Crystal record: CaYCuSi (F-43m)

CaYCuSi was built from CaYCuGa (F-43m) by replacing Ga by Si.

How was it computed?
r2SCAN: meta-GGA DFT (our DFT code), gave the structure
HSE06: hybrid DFT (our DFT code), relaxed for itself

Computing times, on virtual CPUs of a shared AMD EPYC server
Method | k-points | One run
r2SCAN (our DFT code) | 10×10×10 | 32 s on 1 CPU
r2SCAN+rVV10 (VASP) | 10×10×10 | not given
HSEsol (our DFT code) | 8×8×8 | 46 s on 4 CPUs
HSE06 (our DFT code) | 8×8×8 | 46 s on 4 CPUs
One run is the wall time to compute the 4-atom cell from scratch, at fixed geometry with those k-points, plus any analysis of its bands, orbitals and charges, which differs between methods.

The plasma energy is the unscreened one, from the bands' slopes on the Fermi surface, which was sampled on a fine grid of its own, and not on the k-mesh. It is not the plasmon's energy, which is shifted by transitions between bands. Among metals that have been measured, Drude fits to optical data mostly come within 10% of such values for simple and noble metals. They are up to about 40% lower for transition metals and their compounds, and lower still for strongly correlated ones. The resistivity is only the part that phonons cause in a perfect, ordered crystal, by the Boltzmann equation with harmonic phonons and no thermal expansion. In tests, half of 74 compounds measured 1.1 to 2 times r2SCAN's value, or 1.2 to 2.1 times PBEsol's, in part from their defects. A quarter measured more, carbides often several times as much, and a few about a third less than was computed. HSE06 tends to make a metal's bands too wide and its moments too large, so a GGA is often nearer to measurement.

What does the calculation predict?
Property | Method and value
Formation energy (eV/atom) | r2SCAN gives −0.386, HSE06 gives −0.393
Volume per atom (Å³) | r2SCAN gives 21.57, HSE06 gives 21.77
Resistivity from phonons at 300 K (mean over directions), in μΩ cm | r2SCAN gives 32.3
Drude plasma energy (mean over directions), in eV | r2SCAN gives 3.71

It has no band gap in r2SCAN. It has none in HSEsol or HSE06 either.

What is known of its stability?
At 0 K, r2SCAN finds no imaginary vibration in a supercell of 32 atoms.

Where are the atoms?
data_CaYCuSi
_symmetry_space_group_name_H-M 'F-43m'
_symmetry_Int_Tables_number 216
_cell_length_a 7.014
_cell_length_b 7.014
_cell_length_c 7.014
_cell_angle_alpha 90
_cell_angle_beta 90
_cell_angle_gamma 90
loop_
_atom_site_label
_atom_site_fract_x
_atom_site_fract_y
_atom_site_fract_z
Ca1 0 0 0
Cu1 0.25 0.25 0.25
Si1 0.25 0.25 0.75
Y1 0 0 0.5